Relaxed structures: Cd5Se3Te2

Biaxial strain was applied to Cd5Se3Te2 in the (010) plane. Positive strain is tensile. Indices refer to the conventional cell of the ordered crystal (Imm2). On the cubic axes of the simpler crystal in which Se and Te aren't told apart, (010) is of the type {110}. The atoms and the rest of the lattice relaxed, so that the only stress is the imposed one.

Cd5Se3Te2 (Imm2), relaxed in HSE06:
{"group": "Imm2", "cell": {"a": 4.465, "b": 22.319, "c": 6.302}, "sites": [["Cd", "2a", 0, 0, 0.0107], ["Cd", "4d", 0, 0.2062, 0.0142], ["Cd", "4d", 0, 0.4004, 0.9803], ["Se", "2b", 0, 0.5, 0.7467], ["Se", "4d", 0, 0.2994, 0.7502], ["Te", "4d", 0, 0.1029, 0.7516]]}

Cd5Se3Te2 (Imm2), relaxed in PBEsol:
{"group": "Imm2", "cell": {"a": 4.421, "b": 22.084, "c": 6.229}, "sites": [["Cd", "2a", 0, 0, 0.0101], ["Cd", "4d", 0, 0.2064, 0.0148], ["Cd", "4d", 0, 0.4005, 0.9803], ["Se", "2b", 0, 0.5, 0.746], ["Se", "4d", 0, 0.2996, 0.7501], ["Te", "4d", 0, 0.1031, 0.7517]]}

Cd5Se3Te2 (Imm2), relaxed in r2SCAN:
{"group": "Imm2", "cell": {"a": 4.463, "b": 22.296, "c": 6.286}, "sites": [["Cd", "2b", 0, 0.5, 0.9896], ["Cd", "4d", 0, 0.0995, 0.0201], ["Cd", "4d", 0, 0.2935, 0.985], ["Se", "2a", 0, 0, 0.2538], ["Se", "4d", 0, 0.2005, 0.2499], ["Te", "4d", 0, 0.3969, 0.2483]]}

Cd5Se3Te2 (Imm2), -1.6% biaxial strain in the (010) plane, relaxed in HSE06:
{"group": "Imm2", "cell": {"a": 4.393, "b": 22.658, "c": 6.202}, "sites": [["Cd", "2b", 0, 0.5, 0.0073], ["Cd", "4d", 0, 0.0996, 0.9768], ["Cd", "4d", 0, 0.2937, 0.0113], ["Se", "2a", 0, 0, 0.7498], ["Se", "4d", 0, 0.2004, 0.7531], ["Te", "4d", 0, 0.3971, 0.7552]]}

Cd5Se3Te2 (Imm2), -1.6% biaxial strain in the (010) plane, relaxed in PBEsol:
{"group": "Imm2", "cell": {"a": 4.35, "b": 22.44, "c": 6.13}, "sites": [["Cd", "2a", 0, 0, 0.0062], ["Cd", "4d", 0, 0.2066, 0.0117], ["Cd", "4d", 0, 0.4007, 0.9767], ["Se", "2b", 0, 0.5, 0.7492], ["Se", "4d", 0, 0.2998, 0.7533], ["Te", "4d", 0, 0.1032, 0.7556]]}

Cd5Se3Te2 (Imm2), -1.6% biaxial strain in the (010) plane, relaxed in r2SCAN:
{"group": "Imm2", "cell": {"a": 4.392, "b": 22.652, "c": 6.186}, "sites": [["Cd", "2b", 0, 0.5, 0.9932], ["Cd", "4d", 0, 0.0995, 0.0238], ["Cd", "4d", 0, 0.2935, 0.9881], ["Se", "2a", 0, 0, 0.2504], ["Se", "4d", 0, 0.2004, 0.2467], ["Te", "4d", 0, 0.3969, 0.2446]]}

Cd5Se3Te2 (Imm2), -0.8% biaxial strain in the (010) plane, relaxed in HSE06:
{"group": "Imm2", "cell": {"a": 4.429, "b": 22.485, "c": 6.252}, "sites": [["Cd", "2b", 0, 0.5, 0.991], ["Cd", "4d", 0, 0.0996, 0.0213], ["Cd", "4d", 0, 0.2937, 0.9871], ["Se", "2a", 0, 0, 0.2518], ["Se", "4d", 0, 0.2005, 0.2484], ["Te", "4d", 0, 0.3971, 0.2467]]}

Cd5Se3Te2 (Imm2), -0.8% biaxial strain in the (010) plane, relaxed in PBEsol:
{"group": "Imm2", "cell": {"a": 4.386, "b": 22.259, "c": 6.179}, "sites": [["Cd", "2b", 0, 0.5, 0.0083], ["Cd", "4d", 0, 0.0994, 0.9785], ["Cd", "4d", 0, 0.2935, 0.0133], ["Se", "2a", 0, 0, 0.7476], ["Se", "4d", 0, 0.2003, 0.7517], ["Te", "4d", 0, 0.3969, 0.7536]]}

Cd5Se3Te2 (Imm2), -0.8% biaxial strain in the (010) plane, relaxed in r2SCAN:
{"group": "Imm2", "cell": {"a": 4.427, "b": 22.47, "c": 6.236}, "sites": [["Cd", "2a", 0, 0, 0.0086], ["Cd", "4d", 0, 0.2065, 0.0135], ["Cd", "4d", 0, 0.4005, 0.9781], ["Se", "2b", 0, 0.5, 0.7478], ["Se", "4d", 0, 0.2995, 0.7516], ["Te", "4d", 0, 0.1031, 0.7535]]}

Cd5Se3Te2 (Imm2), +0.8% biaxial strain in the (010) plane, relaxed in HSE06:
{"group": "Imm2", "cell": {"a": 4.5, "b": 22.16, "c": 6.353}, "sites": [["Cd", "2a", 0, 0, 0.0122], ["Cd", "4d", 0, 0.2062, 0.0154], ["Cd", "4d", 0, 0.4004, 0.9819], ["Se", "2b", 0, 0.5, 0.7453], ["Se", "4d", 0, 0.2994, 0.7489], ["Te", "4d", 0, 0.1028, 0.75]]}

Cd5Se3Te2 (Imm2), +0.8% biaxial strain in the (010) plane, relaxed in PBEsol:
{"group": "Imm2", "cell": {"a": 4.457, "b": 21.916, "c": 6.279}, "sites": [["Cd", "2b", 0, 0.5, 0.0118], ["Cd", "4d", 0, 0.0995, 0.9819], ["Cd", "4d", 0, 0.2936, 0.0162], ["Se", "2a", 0, 0, 0.7445], ["Se", "4d", 0, 0.2005, 0.7487], ["Te", "4d", 0, 0.3969, 0.75]]}

Cd5Se3Te2 (Imm2), +0.8% biaxial strain in the (010) plane, relaxed in r2SCAN:
{"group": "Imm2", "cell": {"a": 4.499, "b": 22.127, "c": 6.336}, "sites": [["Cd", "2b", 0, 0.5, 0.0121], ["Cd", "4d", 0, 0.0996, 0.9816], ["Cd", "4d", 0, 0.2936, 0.0163], ["Se", "2a", 0, 0, 0.7448], ["Se", "4d", 0, 0.2006, 0.7487], ["Te", "4d", 0, 0.397, 0.75]]}

Cd5Se3Te2 (Imm2), +1.6% biaxial strain in the (010) plane, relaxed in HSE06:
{"group": "Imm2", "cell": {"a": 4.536, "b": 22.008, "c": 6.403}, "sites": [["Cd", "2b", 0, 0.5, 0.0136], ["Cd", "4d", 0, 0.0997, 0.9834], ["Cd", "4d", 0, 0.2939, 0.0165], ["Se", "2a", 0, 0, 0.7441], ["Se", "4d", 0, 0.2007, 0.7478], ["Te", "4d", 0, 0.3972, 0.7485]]}

Cd5Se3Te2 (Imm2), +1.6% biaxial strain in the (010) plane, relaxed in PBEsol:
{"group": "Imm2", "cell": {"a": 4.492, "b": 21.755, "c": 6.329}, "sites": [["Cd", "2a", 0, 0, 0.0133], ["Cd", "4d", 0, 0.2063, 0.0174], ["Cd", "4d", 0, 0.4004, 0.9835], ["Se", "2b", 0, 0.5, 0.7432], ["Se", "4d", 0, 0.2994, 0.7475], ["Te", "4d", 0, 0.103, 0.7484]]}

Cd5Se3Te2 (Imm2), +1.6% biaxial strain in the (010) plane, relaxed in r2SCAN:
{"group": "Imm2", "cell": {"a": 4.535, "b": 21.967, "c": 6.387}, "sites": [["Cd", "2b", 0, 0.5, 0.0136], ["Cd", "4d", 0, 0.0996, 0.9832], ["Cd", "4d", 0, 0.2936, 0.0175], ["Se", "2a", 0, 0, 0.7435], ["Se", "4d", 0, 0.2007, 0.7474], ["Te", "4d", 0, 0.397, 0.7484]]}

Cd5Se3Te2 (Imm2), +1.6% biaxial strain in the (010) plane, other dimensions held, relaxed in HSE06:
{"group": "Imm2", "cell": {"a": 4.536, "b": 22.319, "c": 6.403}, "sites": [["Cd", "2b", 0, 0.5, 0.0126], ["Cd", "4d", 0, 0.0998, 0.9821], ["Cd", "4d", 0, 0.294, 0.0148], ["Se", "2a", 0, 0, 0.7458], ["Se", "4d", 0, 0.2007, 0.749], ["Te", "4d", 0, 0.3973, 0.7498]]}

Cd5Se3Te2 (Imm2), +1.6% biaxial strain in the (010) plane, other dimensions held, relaxed in PBEsol:
{"group": "Imm2", "cell": {"a": 4.492, "b": 22.084, "c": 6.329}, "sites": [["Cd", "2b", 0, 0.5, 0.0123], ["Cd", "4d", 0, 0.0997, 0.9821], ["Cd", "4d", 0, 0.2939, 0.0155], ["Se", "2a", 0, 0, 0.7452], ["Se", "4d", 0, 0.2006, 0.7489], ["Te", "4d", 0, 0.3971, 0.7498]]}

Cd5Se3Te2 (Imm2), +1.6% biaxial strain in the (010) plane, other dimensions held, relaxed in r2SCAN:
{"group": "Imm2", "cell": {"a": 4.535, "b": 22.297, "c": 6.387}, "sites": [["Cd", "2a", 0, 0, 0.0126], ["Cd", "4d", 0, 0.2062, 0.0156], ["Cd", "4d", 0, 0.4003, 0.9817], ["Se", "2b", 0, 0.5, 0.7454], ["Se", "4d", 0, 0.2993, 0.7488], ["Te", "4d", 0, 0.1029, 0.7499]]}
